Relaxed structures: SiO2

In SiO2, one Si atom in 8 was replaced by Fe, Zn or Te. All runs used one cell of 24 atoms, in which the atoms and the lattice relaxed.

Fe substituting for Si in SiO2 (I-42d), 1 in 8, spin-polarized, relaxed in HSE06:
{"group": "I-4", "cell": {"a": 7.194, "c": 14.349}, "sites": [["Fe", "2b", 0, 0, 0.5], ["O", "8g", 0.0713, 0.8326, 0.9352], ["O", "8g", 0.077, 0.3274, 0.1892], ["O", "8g", 0.0866, 0.3337, 0.6876], ["O", "8g", 0.0871, 0.8045, 0.4417], ["Si", "2a", 0, 0, 0], ["Si", "2c", 0, 0.5, 0.25], ["Si", "2d", 0, 0.5, 0.75], ["Si", "8g", 0.2423, 0.2431, 0.1257]]}

Fe substituting for Si in SiO2 (I-42d), 1 in 8, spin-polarized, relaxed in PBEsol:
{"group": "I-4", "cell": {"a": 7.159, "c": 14.297}, "sites": [["Fe", "2b", 0, 0, 0.5], ["O", "8g", 0.0641, 0.8271, 0.9347], ["O", "8g", 0.0734, 0.3232, 0.189], ["O", "8g", 0.0806, 0.3278, 0.6874], ["O", "8g", 0.0849, 0.7984, 0.444], ["Si", "2a", 0, 0, 0], ["Si", "2c", 0, 0.5, 0.25], ["Si", "2d", 0, 0.5, 0.75], ["Si", "8g", 0.2426, 0.7569, 0.875]]}

Fe substituting for Si in SiO2 (I-42d), 1 in 8, spin-polarized, relaxed in r2SCAN:
{"group": "I-4", "cell": {"a": 7.102, "c": 14.3}, "sites": [["Fe", "2b", 0, 0, 0.5], ["O", "8g", 0.0645, 0.8265, 0.9351], ["O", "8g", 0.0709, 0.3213, 0.1892], ["O", "8g", 0.0808, 0.3274, 0.6876], ["O", "8g", 0.0818, 0.7967, 0.4421], ["Si", "2a", 0, 0, 0], ["Si", "2c", 0, 0.5, 0.25], ["Si", "2d", 0, 0.5, 0.75], ["Si", "8g", 0.2422, 0.2429, 0.1254]]}

Fe substituting for Si in SiO2 (I-42d), 1 in 8, spin-polarized, relaxed in r2SCAN+rVV10:
{"group": "I-4", "cell": {"a": 6.999, "c": 14.214}, "sites": [["Fe", "2b", 0, 0, 0.5], ["O", "8g", 0.0583, 0.8208, 0.935], ["O", "8g", 0.0655, 0.3159, 0.1891], ["O", "8g", 0.0749, 0.3213, 0.6874], ["O", "8g", 0.0771, 0.7901, 0.4431], ["Si", "2a", 0, 0, 0], ["Si", "2c", 0, 0.5, 0.25], ["Si", "2d", 0, 0.5, 0.75], ["Si", "8g", 0.2424, 0.2429, 0.1251]]}

Zn substituting for Si in SiO2 (I-42d), 1 in 8, spin-polarized, relaxed in HSE06:
{"group": "I-4", "cell": {"a": 6.964, "c": 15.445}, "sites": [["O", "8g", 0.0507, 0.8134, 0.4138], ["O", "8g", 0.0539, 0.316, 0.1911], ["O", "8g", 0.0996, 0.3415, 0.6892], ["O", "8g", 0.1018, 0.8395, 0.9403], ["Si", "2a", 0, 0, 0], ["Si", "2c", 0, 0.5, 0.25], ["Si", "2d", 0, 0.5, 0.75], ["Si", "8g", 0.2341, 0.253, 0.1315], ["Zn", "2b", 0, 0, 0.5]]}

Zn substituting for Si in SiO2 (I-42d), 1 in 8, spin-polarized, relaxed in PBEsol:
{"group": "I-4", "cell": {"a": 7.005, "c": 15.251}, "sites": [["O", "8g", 0.0524, 0.81, 0.4172], ["O", "8g", 0.0544, 0.3157, 0.1902], ["O", "8g", 0.0926, 0.834, 0.9395], ["O", "8g", 0.095, 0.3364, 0.6894], ["Si", "2a", 0, 0, 0], ["Si", "2c", 0, 0.5, 0.25], ["Si", "2d", 0, 0.5, 0.75], ["Si", "8g", 0.2364, 0.253, 0.1299], ["Zn", "2b", 0, 0, 0.5]]}

Zn substituting for Si in SiO2 (I-42d), 1 in 8, spin-polarized, relaxed in r2SCAN:
{"group": "I-4", "cell": {"a": 6.909, "c": 15.27}, "sites": [["O", "8g", 0.0478, 0.8071, 0.4166], ["O", "8g", 0.0522, 0.3133, 0.1905], ["O", "8g", 0.0912, 0.3329, 0.6893], ["O", "8g", 0.0923, 0.8319, 0.9397], ["Si", "2a", 0, 0, 0], ["Si", "2c", 0, 0.5, 0.25], ["Si", "2d", 0, 0.5, 0.75], ["Si", "8g", 0.2363, 0.2533, 0.1304], ["Zn", "2b", 0, 0, 0.5]]}

Zn substituting for Si in SiO2 (I-42d), 1 in 8, spin-polarized, relaxed in r2SCAN+rVV10:
{"group": "I-4", "cell": {"a": 6.773, "c": 15.278}, "sites": [["O", "8g", 0.0391, 0.8024, 0.4165], ["O", "8g", 0.0479, 0.3083, 0.1903], ["O", "8g", 0.0823, 0.3244, 0.6892], ["O", "8g", 0.0875, 0.8247, 0.9397], ["Si", "2a", 0, 0, 0], ["Si", "2c", 0, 0.5, 0.25], ["Si", "2d", 0, 0.5, 0.75], ["Si", "8g", 0.238, 0.2548, 0.1302], ["Zn", "2b", 0, 0, 0.5]]}

Te substituting for Si in SiO2 (I-42d), 1 in 8, relaxed in HSE06:
{"group": "C2", "cell": {"a": 16.247, "b": 6.862, "c": 7.325, "beta": 113.44}, "sites": [["O", "4c", 0.0492, 0.2368, 0.3935], ["O", "4c", 0.0528, 0.7786, 0.8881], ["O", "4c", 0.0738, 0.505, 0.6664], ["O", "4c", 0.11, 0.9401, 0.2582], ["O", "4c", 0.1554, 0.4727, 0.0572], ["O", "4c", 0.1858, 0.0376, 0.6444], ["O", "4c", 0.2083, 0.2613, 0.3798], ["O", "4c", 0.2115, 0.7289, 0.8707], ["Si", "2b", 0, 0.3723, 0.5], ["Si", "4c", 0.1239, 0.6211, 0.8717], ["Si", "4c", 0.1389, 0.1151, 0.4178], ["Si", "4c", 0.2417, 0.3756, 0.2313], ["Te", "2a", 0, 0.9582, 0]]}

Te substituting for Si in SiO2 (I-42d), 1 in 8, relaxed in PBEsol:
{"group": "C2", "cell": {"a": 16.132, "b": 6.867, "c": 7.239, "beta": 113.12}, "sites": [["O", "4c", 0.0458, 0.2323, 0.3817], ["O", "4c", 0.0478, 0.7763, 0.8725], ["O", "4c", 0.0777, 0.5002, 0.6625], ["O", "4c", 0.116, 0.9423, 0.2527], ["O", "4c", 0.1528, 0.4745, 0.0614], ["O", "4c", 0.1821, 0.0385, 0.6478], ["O", "4c", 0.2116, 0.2676, 0.3915], ["O", "4c", 0.2141, 0.7282, 0.878], ["Si", "2b", 0, 0.3682, 0.5], ["Si", "4c", 0.1238, 0.6205, 0.8705], ["Si", "4c", 0.1397, 0.116, 0.417], ["Si", "4c", 0.2421, 0.3779, 0.232], ["Te", "2a", 0, 0.9594, 0]]}

Te substituting for Si in SiO2 (I-42d), 1 in 8, relaxed in r2SCAN:
{"group": "C2", "cell": {"a": 16.083, "b": 6.821, "c": 7.243, "beta": 113.17}, "sites": [["O", "4c", 0.0472, 0.2347, 0.386], ["O", "4c", 0.0502, 0.7804, 0.8785], ["O", "4c", 0.0767, 0.5034, 0.6642], ["O", "4c", 0.1139, 0.9403, 0.2556], ["O", "4c", 0.1524, 0.4735, 0.0612], ["O", "4c", 0.1829, 0.0367, 0.6484], ["O", "4c", 0.2116, 0.2637, 0.3895], ["O", "4c", 0.2147, 0.7268, 0.8795], ["Si", "2b", 0, 0.371, 0.5], ["Si", "4c", 0.124, 0.6212, 0.8725], ["Si", "4c", 0.1397, 0.1147, 0.419], ["Si", "4c", 0.2416, 0.3758, 0.2308], ["Te", "2a", 0, 0.9626, 0]]}

Te substituting for Si in SiO2 (I-42d), 1 in 8, relaxed in r2SCAN+rVV10:
{"group": "C2", "cell": {"a": 15.901, "b": 6.763, "c": 7.153, "beta": 112.9}, "sites": [["O", "4c", 0.0456, 0.2328, 0.3795], ["O", "4c", 0.0485, 0.7834, 0.8709], ["O", "4c", 0.0792, 0.5027, 0.6621], ["O", "4c", 0.1169, 0.9403, 0.2523], ["O", "4c", 0.1495, 0.4741, 0.0648], ["O", "4c", 0.1804, 0.0355, 0.6522], ["O", "4c", 0.2144, 0.2651, 0.3975], ["O", "4c", 0.2178, 0.7246, 0.8879], ["Si", "2b", 0, 0.3703, 0.5], ["Si", "4c", 0.1241, 0.6217, 0.8732], ["Si", "4c", 0.1403, 0.1137, 0.4199], ["Si", "4c", 0.2412, 0.3756, 0.23], ["Te", "2a", 0, 0.9669, 0]]}
